Relaxed structures: Cs2GeP2

In Cs2GeP2, one Ge atom in 6 was replaced by Al or Sb. All runs used one cell of 30 atoms, in which the atoms and the lattice relaxed.

Al substituting for Ge in Cs2GeP2 (Ibam), 1 in 6, relaxed in r2SCAN:
{"group": "C2", "cell": {"a": 9.898, "b": 14.359, "c": 14.85, "beta": 99.62}, "sites": [["Al", "2b", 0, 0.0835, 0.5], ["Cs", "4c", 0.0258, 0.7322, 0.6385], ["Cs", "4c", 0.0284, 0.935, 0.1385], ["Cs", "4c", 0.1394, 0.232, 0.694], ["Cs", "4c", 0.1418, 0.4361, 0.1956], ["Cs", "4c", 0.194, 0.23, 0.9719], ["Cs", "4c", 0.1951, 0.4347, 0.472], ["Ge", "2a", 0, 0.5824, 0], ["Ge", "4c", 0.1643, 0.0838, 0.3353], ["Ge", "4c", 0.1672, 0.5832, 0.8328], ["P", "4c", 0.0206, 0.6717, 0.1352], ["P", "4c", 0.0242, 0.9946, 0.6391], ["P", "4c", 0.1448, 0.1719, 0.1977], ["P", "4c", 0.1461, 0.4953, 0.6971], ["P", "4c", 0.1873, 0.4936, 0.9682], ["P", "4c", 0.1927, 0.173, 0.4694]]}

Al substituting for Ge in Cs2GeP2 (Ibam), 1 in 6, relaxed in PBEsol:
{"group": "C2", "cell": {"a": 9.751, "b": 14.134, "c": 14.687, "beta": 100.26}, "sites": [["Al", "2b", 0, 0.0835, 0.5], ["Cs", "4c", 0.0266, 0.7316, 0.639], ["Cs", "4c", 0.0297, 0.9353, 0.1391], ["Cs", "4c", 0.1379, 0.2314, 0.6933], ["Cs", "4c", 0.1407, 0.4366, 0.195], ["Cs", "4c", 0.1952, 0.2296, 0.9724], ["Cs", "4c", 0.1963, 0.4355, 0.4726], ["Ge", "2a", 0, 0.5824, 0], ["Ge", "4c", 0.1642, 0.0838, 0.3354], ["Ge", "4c", 0.1672, 0.5832, 0.8328], ["P", "4c", 0.0231, 0.6736, 0.1364], ["P", "4c", 0.027, 0.9927, 0.6404], ["P", "4c", 0.1421, 0.1737, 0.1965], ["P", "4c", 0.1437, 0.4934, 0.6958], ["P", "4c", 0.1899, 0.4917, 0.9695], ["P", "4c", 0.1953, 0.175, 0.4708]]}

Sb substituting for Ge in Cs2GeP2 (Ibam), 1 in 6, spin-polarized, relaxed in r2SCAN:
{"group": "C2", "cell": {"a": 9.947, "b": 14.387, "c": 15.057, "beta": 100.49}, "sites": [["Cs", "4c", 0.0163, 0.7314, 0.6428], ["Cs", "4c", 0.0332, 0.9344, 0.1335], ["Cs", "4c", 0.1349, 0.2334, 0.7031], ["Cs", "4c", 0.1452, 0.4352, 0.1944], ["Cs", "4c", 0.1918, 0.4377, 0.4736], ["Cs", "4c", 0.1953, 0.2276, 0.9747], ["Ge", "2a", 0, 0.5804, 0], ["Ge", "4c", 0.1625, 0.5817, 0.8341], ["Ge", "4c", 0.1713, 0.0845, 0.3292], ["P", "4c", 0.0166, 0.9905, 0.6482], ["P", "4c", 0.0238, 0.6701, 0.1338], ["P", "4c", 0.1413, 0.495, 0.6985], ["P", "4c", 0.1497, 0.1712, 0.1945], ["P", "4c", 0.1844, 0.491, 0.9674], ["P", "4c", 0.2007, 0.1827, 0.4594], ["Sb", "2b", 0, 0.0868, 0.5]]}

Sb substituting for Ge in Cs2GeP2 (Ibam), 1 in 6, spin-polarized, relaxed in PBEsol:
{"group": "C2", "cell": {"a": 9.797, "b": 14.167, "c": 14.882, "beta": 101.08}, "sites": [["Cs", "4c", 0.0178, 0.7307, 0.6433], ["Cs", "4c", 0.0344, 0.9352, 0.1343], ["Cs", "4c", 0.1339, 0.2327, 0.7035], ["Cs", "4c", 0.1442, 0.4361, 0.194], ["Cs", "4c", 0.1922, 0.4378, 0.4745], ["Cs", "4c", 0.1966, 0.2272, 0.9757], ["Ge", "2a", 0, 0.5805, 0], ["Ge", "4c", 0.1626, 0.5817, 0.834], ["Ge", "4c", 0.1711, 0.0845, 0.3297], ["P", "4c", 0.0193, 0.9887, 0.6486], ["P", "4c", 0.0261, 0.6722, 0.1351], ["P", "4c", 0.1392, 0.493, 0.6971], ["P", "4c", 0.1471, 0.1732, 0.1937], ["P", "4c", 0.187, 0.4891, 0.9686], ["P", "4c", 0.203, 0.1843, 0.4612], ["Sb", "2b", 0, 0.0869, 0.5]]}

Sb substituting for Ge in Cs2GeP2 (Ibam), 1 in 6, spin-polarized, relaxed in HSE06:
{"group": "C2", "cell": {"a": 9.979, "b": 14.36, "c": 15.073, "beta": 100.14}, "sites": [["Cs", "4c", 0.0183, 0.7304, 0.6435], ["Cs", "4c", 0.0362, 0.9355, 0.1347], ["Cs", "4c", 0.1321, 0.2326, 0.7027], ["Cs", "4c", 0.1439, 0.4367, 0.1932], ["Cs", "4c", 0.1937, 0.4377, 0.4747], ["Cs", "4c", 0.198, 0.227, 0.9765], ["Ge", "2a", 0, 0.5806, 0], ["Ge", "4c", 0.1621, 0.5819, 0.8338], ["Ge", "4c", 0.1714, 0.0844, 0.3296], ["P", "4c", 0.0162, 0.9908, 0.648], ["P", "4c", 0.0232, 0.6702, 0.1335], ["P", "4c", 0.1417, 0.4951, 0.6987], ["P", "4c", 0.1509, 0.1713, 0.1954], ["P", "4c", 0.1836, 0.4914, 0.9668], ["P", "4c", 0.2, 0.1817, 0.4598], ["Sb", "2b", 0, 0.0862, 0.5]]}
